Relaxed structures: ZrSi

In ZrSi, one Zr atom in 12 was replaced by Ti or Hf. All runs used one cell of 24 atoms, in which the atoms and the lattice relaxed.

ZrSi (Cmcm), relaxed in N12 (VASP):
{"group": "Cmcm", "cell": {"a": 3.75, "b": 9.864, "c": 3.711}, "sites": [["Si", "4c", 0, 0.4212, 0.25], ["Zr", "4c", 0, 0.1459, 0.25]]}

ZrSi (Cmcm), relaxed in r2SCAN+SOC (our DFT code):
{"group": "Cmcm", "cell": {"a": 3.77, "b": 9.945, "c": 3.758}, "sites": [["Si", "4c", 0, 0.422, 0.25], ["Zr", "4c", 0, 0.1453, 0.25]]}

Ti substituting for Zr in ZrSi (Cmcm), 1 in 12, relaxed in r2SCAN (our DFT code):
{"group": "Imm2", "cell": {"a": 7.492, "b": 11.259, "c": 9.904}, "sites": [["Si", "2a", 0, 0, 0.7027], ["Si", "2b", 0, 0.5, 0.2099], ["Si", "4c", 0.2482, 0.5, 0.0481], ["Si", "4d", 0, 0.166, 0.2013], ["Si", "4d", 0, 0.3347, 0.7021], ["Si", "8e", 0.246, 0.337, 0.5455], ["Ti", "2b", 0, 0.5, 0.482], ["Zr", "2a", 0, 0, 0.9789], ["Zr", "4c", 0.2495, 0.5, 0.7703], ["Zr", "4d", 0, 0.1665, 0.4794], ["Zr", "4d", 0, 0.3319, 0.9804], ["Zr", "8e", 0.2497, 0.3329, 0.2703]]}

Ti substituting for Zr in ZrSi (Cmcm), 1 in 12, relaxed in PBEsol (our DFT code):
{"group": "Imm2", "cell": {"a": 7.458, "b": 11.144, "c": 9.84}, "sites": [["Si", "2a", 0, 0, 0.0393], ["Si", "2b", 0, 0.5, 0.5469], ["Si", "4c", 0.2481, 0, 0.2025], ["Si", "4d", 0, 0.1654, 0.5471], ["Si", "4d", 0, 0.334, 0.0481], ["Si", "8e", 0.246, 0.163, 0.7051], ["Ti", "2a", 0, 0, 0.7682], ["Zr", "2b", 0, 0.5, 0.2713], ["Zr", "4c", 0.2496, 0, 0.4795], ["Zr", "4d", 0, 0.1681, 0.2697], ["Zr", "4d", 0, 0.3335, 0.7707], ["Zr", "8e", 0.2498, 0.1672, 0.9797]]}

Ti substituting for Zr in ZrSi (Cmcm), 1 in 12, relaxed in N12 (VASP):
{"group": "Imm2", "cell": {"a": 7.393, "b": 11.197, "c": 9.831}, "sites": [["Si", "2a", 0, 0, 0.0398], ["Si", "2b", 0, 0.5, 0.5468], ["Si", "4c", 0.2483, 0, 0.2028], ["Si", "4d", 0, 0.1658, 0.547], ["Si", "4d", 0, 0.3338, 0.0479], ["Si", "8e", 0.2459, 0.1628, 0.7049], ["Ti", "2a", 0, 0, 0.7697], ["Zr", "2b", 0, 0.5, 0.272], ["Zr", "4c", 0.2493, 0, 0.479], ["Zr", "4d", 0, 0.1682, 0.2704], ["Zr", "4d", 0, 0.3333, 0.7713], ["Zr", "8e", 0.2495, 0.1668, 0.9788]]}

Ti substituting for Zr in ZrSi (Cmcm), 1 in 12, relaxed in r2SCAN+SOC (our DFT code):
{"group": "Imm2", "cell": {"a": 7.489, "b": 11.26, "c": 9.905}, "sites": [["Si", "2a", 0, 0, 0.7027], ["Si", "2b", 0, 0.5, 0.21], ["Si", "4c", 0.2482, 0.5, 0.0481], ["Si", "4d", 0, 0.166, 0.2013], ["Si", "4d", 0, 0.3346, 0.7022], ["Si", "8e", 0.246, 0.337, 0.5455], ["Ti", "2b", 0, 0.5, 0.482], ["Zr", "2a", 0, 0, 0.9789], ["Zr", "4c", 0.2495, 0.5, 0.7703], ["Zr", "4d", 0, 0.1665, 0.4794], ["Zr", "4d", 0, 0.3319, 0.9803], ["Zr", "8e", 0.2497, 0.3329, 0.2703]]}

Ti substituting for Zr in ZrSi (Cmcm), 1 in 12, relaxed in HSE06 (our DFT code):
{"group": "Imm2", "cell": {"a": 7.466, "b": 11.212, "c": 9.875}, "sites": [["Si", "2a", 0, 0, 0.0396], ["Si", "2b", 0, 0.5, 0.5468], ["Si", "4c", 0.2482, 0, 0.2024], ["Si", "4d", 0, 0.1655, 0.5472], ["Si", "4d", 0, 0.334, 0.0481], ["Si", "8e", 0.2459, 0.1629, 0.7051], ["Ti", "2a", 0, 0, 0.7686], ["Zr", "2b", 0, 0.5, 0.2714], ["Zr", "4c", 0.2494, 0, 0.4794], ["Zr", "4d", 0, 0.1682, 0.2699], ["Zr", "4d", 0, 0.3335, 0.7708], ["Zr", "8e", 0.2496, 0.167, 0.9794]]}

Hf substituting for Zr in ZrSi (Cmcm), 1 in 12, relaxed in r2SCAN (our DFT code):
{"group": "Imm2", "cell": {"a": 7.513, "b": 11.292, "c": 9.932}, "sites": [["Hf", "2a", 0, 0, 0.7701], ["Si", "2a", 0, 0, 0.0455], ["Si", "2b", 0, 0.5, 0.5473], ["Si", "4c", 0.2497, 0, 0.2026], ["Si", "4d", 0, 0.1665, 0.5471], ["Si", "4d", 0, 0.3336, 0.0473], ["Si", "8e", 0.2492, 0.166, 0.7033], ["Zr", "2b", 0, 0.5, 0.2705], ["Zr", "4c", 0.2497, 0, 0.4798], ["Zr", "4d", 0, 0.167, 0.2701], ["Zr", "4d", 0, 0.3333, 0.7704], ["Zr", "8e", 0.2497, 0.1667, 0.9796]]}

Hf substituting for Zr in ZrSi (Cmcm), 1 in 12, relaxed in PBEsol (our DFT code):
{"group": "Imm2", "cell": {"a": 7.48, "b": 11.178, "c": 9.868}, "sites": [["Hf", "2a", 0, 0, 0.7703], ["Si", "2a", 0, 0, 0.0452], ["Si", "2b", 0, 0.5, 0.5466], ["Si", "4c", 0.2497, 0, 0.2033], ["Si", "4d", 0, 0.1666, 0.5464], ["Si", "4d", 0, 0.3336, 0.0466], ["Si", "8e", 0.2493, 0.1662, 0.7039], ["Zr", "2b", 0, 0.5, 0.2705], ["Zr", "4c", 0.2497, 0, 0.4797], ["Zr", "4d", 0, 0.167, 0.2702], ["Zr", "4d", 0, 0.3333, 0.7705], ["Zr", "8e", 0.2497, 0.1667, 0.9795]]}

Hf substituting for Zr in ZrSi (Cmcm), 1 in 12, relaxed in N12 (VASP):
{"group": "Imm2", "cell": {"a": 7.415, "b": 11.236, "c": 9.858}, "sites": [["Hf", "2a", 0, 0, 0.7712], ["Si", "2a", 0, 0, 0.0449], ["Si", "2b", 0, 0.5, 0.5465], ["Si", "4c", 0.2497, 0, 0.2034], ["Si", "4d", 0, 0.1665, 0.5463], ["Si", "4d", 0, 0.3336, 0.0466], ["Si", "8e", 0.2491, 0.166, 0.7041], ["Zr", "2b", 0, 0.5, 0.2712], ["Zr", "4c", 0.2498, 0, 0.479], ["Zr", "4d", 0, 0.167, 0.2708], ["Zr", "4d", 0, 0.3334, 0.7711], ["Zr", "8e", 0.2498, 0.1667, 0.9789]]}

Hf substituting for Zr in ZrSi (Cmcm), 1 in 12, relaxed in r2SCAN+SOC (our DFT code):
{"group": "Imm2", "cell": {"a": 7.51, "b": 11.293, "c": 9.932}, "sites": [["Hf", "2a", 0, 0, 0.7701], ["Si", "2a", 0, 0, 0.0454], ["Si", "2b", 0, 0.5, 0.5472], ["Si", "4c", 0.2496, 0, 0.2027], ["Si", "4d", 0, 0.1665, 0.5471], ["Si", "4d", 0, 0.3336, 0.0473], ["Si", "8e", 0.2491, 0.166, 0.7034], ["Zr", "2b", 0, 0.5, 0.2705], ["Zr", "4c", 0.2497, 0, 0.4798], ["Zr", "4d", 0, 0.1671, 0.2701], ["Zr", "4d", 0, 0.3333, 0.7704], ["Zr", "8e", 0.2497, 0.1667, 0.9796]]}

Hf substituting for Zr in ZrSi (Cmcm), 1 in 12, relaxed in HSE06 (our DFT code):
{"group": "Imm2", "cell": {"a": 7.49, "b": 11.253, "c": 9.907}, "sites": [["Hf", "2b", 0, 0.5, 0.4794], ["Si", "2a", 0, 0, 0.7033], ["Si", "2b", 0, 0.5, 0.2044], ["Si", "4c", 0.2498, 0.5, 0.0467], ["Si", "4d", 0, 0.1665, 0.2034], ["Si", "4d", 0, 0.3334, 0.7036], ["Si", "8e", 0.2495, 0.3337, 0.5462], ["Zr", "2a", 0, 0, 0.9793], ["Zr", "4c", 0.2498, 0.5, 0.7704], ["Zr", "4d", 0, 0.1667, 0.4793], ["Zr", "4d", 0, 0.3331, 0.9796], ["Zr", "8e", 0.2497, 0.3333, 0.2707]]}
